Relaxed structures: GeSi2C2

In GeSi2C2, every Si atom was replaced by Sn or Pb. Each began in the structure of GeSi2C2, and the atoms and the lattice relaxed within its symmetry.

GeSi2C2 (R3m), unstable to distortion according to a learned potential, relaxed in vdW-DF (SIESTA):
{"group": "R3m", "cell": {"a": 2.987, "c": 57.033}, "sites": [["C", "3a", 0, 0, 0.0549], ["C", "3a", 0, 0, 0.2359], ["C", "3a", 0, 0, 0.5104], ["C", "3a", 0, 0, 0.8526], ["Ge", "3a", 0, 0, 0.6647], ["Ge", "3a", 0, 0, 0.8885], ["Si", "3a", 0, 0, 0.0884], ["Si", "3a", 0, 0, 0.2691], ["Si", "3a", 0, 0, 0.4757], ["Si", "3a", 0, 0, 0.7096]]}

GeSn2C2 (R3m), unstable to distortion according to a learned potential, relaxed in rev-vdW-DF2 (VASP):
{"group": "R3m", "cell": {"a": 3.147, "c": 60.781}, "sites": [["C", "3a", 0, 0, 0.0537], ["C", "3a", 0, 0, 0.2344], ["C", "3a", 0, 0, 0.5161], ["C", "3a", 0, 0, 0.8573], ["Ge", "3a", 0, 0, 0.6567], ["Ge", "3a", 0, 0, 0.8902], ["Sn", "3a", 0, 0, 0.0896], ["Sn", "3a", 0, 0, 0.2713], ["Sn", "3a", 0, 0, 0.4787], ["Sn", "3a", 0, 0, 0.7021]]}

GeSn2C2 (R3m), unstable to distortion according to a learned potential, relaxed in vdW-DF (SIESTA):
{"group": "R3m", "cell": {"a": 3.243, "c": 63.722}, "sites": [["C", "3a", 0, 0, 0.1421], ["C", "3a", 0, 0, 0.4834], ["C", "3a", 0, 0, 0.7663], ["C", "3a", 0, 0, 0.947], ["Ge", "3a", 0, 0, 0.11], ["Ge", "3a", 0, 0, 0.342], ["Sn", "3a", 0, 0, 0.2977], ["Sn", "3a", 0, 0, 0.5196], ["Sn", "3a", 0, 0, 0.7301], ["Sn", "3a", 0, 0, 0.9117]]}

GePb2C2 (R3m), unstable to distortion according to a learned potential, relaxed in rev-vdW-DF2 (VASP):
{"group": "R3m", "cell": {"a": 3.205, "c": 63.155}, "sites": [["C", "3a", 0, 0, 0.0538], ["C", "3a", 0, 0, 0.2334], ["C", "3a", 0, 0, 0.5178], ["C", "3a", 0, 0, 0.8585], ["Ge", "3a", 0, 0, 0.6544], ["Ge", "3a", 0, 0, 0.8904], ["Pb", "3a", 0, 0, 0.0903], ["Pb", "3a", 0, 0, 0.2712], ["Pb", "3a", 0, 0, 0.4802], ["Pb", "3a", 0, 0, 0.6999]]}

GePb2C2 (R3m), unstable to distortion according to a learned potential, relaxed in vdW-DF (SIESTA):
{"group": "R3m", "cell": {"a": 3.297, "c": 66.185}, "sites": [["C", "3a", 0, 0, 0.0536], ["C", "3a", 0, 0, 0.2328], ["C", "3a", 0, 0, 0.5182], ["C", "3a", 0, 0, 0.859], ["Ge", "3a", 0, 0, 0.6552], ["Ge", "3a", 0, 0, 0.8901], ["Pb", "3a", 0, 0, 0.0897], ["Pb", "3a", 0, 0, 0.27], ["Pb", "3a", 0, 0, 0.4816], ["Pb", "3a", 0, 0, 0.6999]]}
